Relaxed structures: TaP

Films of TaP with (110) faces were cut to different thicknesses. Each has the bulk's composition, and bare surfaces. The in-plane lattice was held at the bulk's, and all atoms relaxed.

The (110) surface of TaP (I41md), 4.7 Å film, relaxed in PBEsol (GPAW):
8
Lattice="4.6857 0 0 -2.3428 5.6481 0 0 0 16.5113" pbc="T T F"
P -0.134 3.727 6.344
Ta 2.212 2.94 6.988
P 3.681 0.931 7.234
Ta -1.072 5.595 7.74
Ta 0.099 2.771 8.772
P 2.509 3.755 9.277
Ta 3.383 0.116 9.523
P 1.037 0.903 10.167

The (110) surface of TaP (I41md), 5.9 Å film, relaxed in PBEsol (GPAW):
10
Lattice="4.6857 0 0 -2.3428 5.6481 0 0 0 17.6817" pbc="T T F"
P -0.076 3.81 6.408
Ta 2.269 2.848 6.672
P 3.576 0.903 7.471
Ta -1.114 5.646 7.828
Ta 0 2.81 8.841
P 2.343 3.76 8.841
Ta 1.114 5.646 9.853
P 1.109 0.903 10.21
Ta 2.417 2.848 11.01
P 0.076 3.81 11.273

The (110) surface of TaP (I41md), 7.0 Å film, relaxed in PBEsol (GPAW):
12
Lattice="4.6857 0 0 -2.3428 5.6481 0 0 0 18.8521" pbc="T T F"
P -0.103 3.733 6.361
Ta 2.233 2.879 6.741
P 3.574 0.899 7.483
Ta -1.108 5.634 7.709
Ta 0.025 2.844 8.844
P 2.407 3.802 8.911
P 1.236 0.978 9.941
Ta 3.539 0.02 10.008
Ta 2.407 2.81 11.143
P 0.059 3.723 11.369
Ta 1.062 0.055 12.111
P 3.412 0.909 12.491

The (110) surface of TaP (I41md), 8.2 Å film, relaxed in PBEsol (GPAW):
14
Lattice="4.6857 0 0 -2.3428 5.6481 0 0 0 20.0225" pbc="T T F"
P -0.106 3.786 6.372
Ta 2.236 2.867 6.736
P 3.533 0.869 7.508
Ta -1.148 5.631 7.748
Ta -0.002 2.812 8.776
P 2.368 3.781 8.919
Ta 3.514 0.059 10.011
P 1.171 0.98 10.011
P -0.026 3.781 11.103
Ta 2.345 2.812 11.246
Ta -1.194 5.631 12.275
P 3.495 0.869 12.514
Ta 0.107 2.867 13.287
P 2.449 3.786 13.65
